Relaxed structures: Y2AuAlTe5

Biaxial strain was applied to Y2AuAlTe5 in the (10-10) plane. Positive strain is tensile. The atoms and the rest of the lattice relaxed, so that the only stress is the imposed one.

Y2AuAlTe5 (P3m1), +0.8% biaxial strain in the (10-10) plane, relaxed in rev-vdW-DF2 (VASP):
{"group": "Cm", "cell": {"a": 7.314, "b": 4.282, "c": 17.235, "beta": 90.67}, "sites": [["Al", "2a", 0.3341, 0, 0.0873], ["Au", "2a", 0.1718, 0.5, 0.9016], ["Te", "2a", 0.1548, 0.5, 0.1888], ["Te", "2a", 0.1721, 0.5, 0.5967], ["Te", "2a", 0.3295, 0, 0.4062], ["Te", "2a", 0.3473, 0, 0.8115], ["Te", "2a", 0.4889, 0.5, 0.0026], ["Y", "2a", 0.0089, 0, 0.6948], ["Y", "2a", 0.4926, 0.5, 0.3106]]}

Y2AuAlTe5 (P3m1), +1.6% biaxial strain in the (10-10) plane, relaxed in rev-vdW-DF2 (VASP):
{"group": "Cm", "cell": {"a": 7.286, "b": 4.316, "c": 17.371, "beta": 90.9}, "sites": [["Al", "2a", 0.1645, 0.5, 0.9133], ["Au", "2a", 0.326, 0, 0.0987], ["Te", "2a", 0.0143, 0, 0.997], ["Te", "2a", 0.1494, 0.5, 0.1879], ["Te", "2a", 0.1697, 0.5, 0.5958], ["Te", "2a", 0.3289, 0, 0.4012], ["Te", "2a", 0.3484, 0, 0.8116], ["Y", "2a", 0.0088, 0, 0.6905], ["Y", "2a", 0.49, 0.5, 0.304]]}

Y2AuAlTe5 (P3m1), +2.4% biaxial strain in the (10-10) plane, relaxed in rev-vdW-DF2 (VASP):
{"group": "Cm", "cell": {"a": 7.265, "b": 4.35, "c": 17.509, "beta": 91.02}, "sites": [["Al", "2a", 0.3362, 0, 0.086], ["Au", "2a", 0.1773, 0.5, 0.9009], ["Te", "2a", 0.1471, 0.5, 0.1879], ["Te", "2a", 0.1725, 0.5, 0.6014], ["Te", "2a", 0.3285, 0, 0.4018], ["Te", "2a", 0.3551, 0, 0.8129], ["Te", "2a", 0.4823, 0.5, 0.0035], ["Y", "2a", 0.0132, 0, 0.6976], ["Y", "2a", 0.4878, 0.5, 0.308]]}

Y2AuAlTe5 (P3m1), +2.4% biaxial strain in the (10-10) plane, other dimensions held, relaxed in rev-vdW-DF2 (VASP):
{"group": "Cm", "cell": {"a": 7.358, "b": 4.35, "c": 17.508, "beta": 90.0}, "sites": [["Al", "2a", 0.3306, 0, 0.0855], ["Au", "2a", 0.1822, 0.5, 0.9002], ["Te", "2a", 0.1379, 0.5, 0.1871], ["Te", "2a", 0.193, 0.5, 0.6041], ["Te", "2a", 0.3096, 0, 0.3997], ["Te", "2a", 0.3657, 0, 0.814], ["Te", "2a", 0.4786, 0.5, 0.0034], ["Y", "2a", 0.0279, 0, 0.6993], ["Y", "2a", 0.4745, 0.5, 0.3068]]}
